Relaxed structures: ScMnGe

Films of ScMnGe with (001) faces were cut to different thicknesses. Each has the bulk's composition, and bare surfaces. Indices refer to the conventional cell of the ordered crystal (P4/nmm). The in-plane lattice was held at the bulk's, and all atoms relaxed.

The (001) surface of ScMnGe (P4/nmm), 6.7 Å film, spin-polarized, relaxed in PBEsol:
6
Lattice="3.7863 0 0 0 3.7863 0 0 0 17.4468" pbc="T T F"
Sc 0 1.893 6.616
Ge 1.893 0 7.122
Mn 0 0 8.723
Mn 1.893 1.893 8.723
Ge 0 1.893 10.325
Sc 1.893 0 10.83

The (001) surface of ScMnGe (P4/nmm), 6.7 Å film, spin-polarized, relaxed in r2SCAN (doubtful):
6
Lattice="3.9117 0 0 0 3.9117 0 0 0 17.4468" pbc="T T F"
Sc 0 1.956 6.449
Ge 1.956 0 6.857
Mn 0 0 8.723
Mn 1.956 1.956 8.723
Ge 0 1.956 10.59
Sc 1.956 0 10.997

The (001) surface of ScMnGe (P4/nmm), 13.4 Å film, spin-polarized, relaxed in PBEsol:
12
Lattice="3.7863 0 0 0 3.7863 0 0 0 24.1659" pbc="T T F"
Sc 0 1.893 6.611
Ge 1.893 0 7.118
Mn 0 0 8.718
Mn 1.893 1.893 8.718
Ge 0 1.893 10.32
Sc 1.893 0 10.944
Sc 0 1.893 13.222
Ge 1.893 0 13.846
Mn 0 0 15.448
Mn 1.893 1.893 15.448
Ge 0 1.893 17.048
Sc 1.893 0 17.555

The (001) surface of ScMnGe (P4/nmm), 13.4 Å film, spin-polarized, relaxed in r2SCAN (doubtful):
12
Lattice="3.9117 0 0 0 3.9117 0 0 0 24.1659" pbc="T T F"
Sc 0 1.956 6.295
Ge 1.956 0 6.716
Mn 0 0 8.584
Mn 1.956 1.956 8.584
Ge 0 1.956 10.393
Sc 1.956 0 10.949
Sc 0 1.956 13.217
Ge 1.956 0 13.773
Mn 0 0 15.582
Mn 1.956 1.956 15.582
Ge 0 1.956 17.45
Sc 1.956 0 17.871

The (001) surface of ScMnGe (P4/nmm), 20.2 Å film, spin-polarized, relaxed in PBEsol:
18
Lattice="3.7863 0 0 0 3.7863 0 0 0 30.8849" pbc="T T F"
Sc 0 1.893 6.614
Ge 1.893 0 7.12
Mn 0 0 8.718
Mn 1.893 1.893 8.718
Ge 0 1.893 10.318
Sc 1.893 0 10.948
Sc 0 1.893 13.221
Ge 1.893 0 13.847
Mn 0 0 15.442
Mn 1.893 1.893 15.442
Ge 0 1.893 17.038
Sc 1.893 0 17.664
Sc 0 1.893 19.937
Ge 1.893 0 20.567
Mn 0 0 22.167
Mn 1.893 1.893 22.167
Ge 0 1.893 23.765
Sc 1.893 0 24.271

The (001) surface of ScMnGe (P4/nmm), 20.2 Å film, spin-polarized, relaxed in r2SCAN (doubtful):
18
Lattice="3.9117 0 0 0 3.9117 0 0 0 30.8849" pbc="T T F"
Sc 0 1.956 6.151
Ge 1.956 0 6.572
Mn 0 0 8.438
Mn 1.956 1.956 8.438
Ge 0 1.956 10.246
Sc 1.956 0 10.808
Sc 0 1.956 13.066
Ge 1.956 0 13.633
Mn 0 0 15.442
Mn 1.956 1.956 15.442
Ge 0 1.956 17.252
Sc 1.956 0 17.819
Sc 0 1.956 20.077
Ge 1.956 0 20.639
Mn 0 0 22.447
Mn 1.956 1.956 22.447
Ge 0 1.956 24.313
Sc 1.956 0 24.734
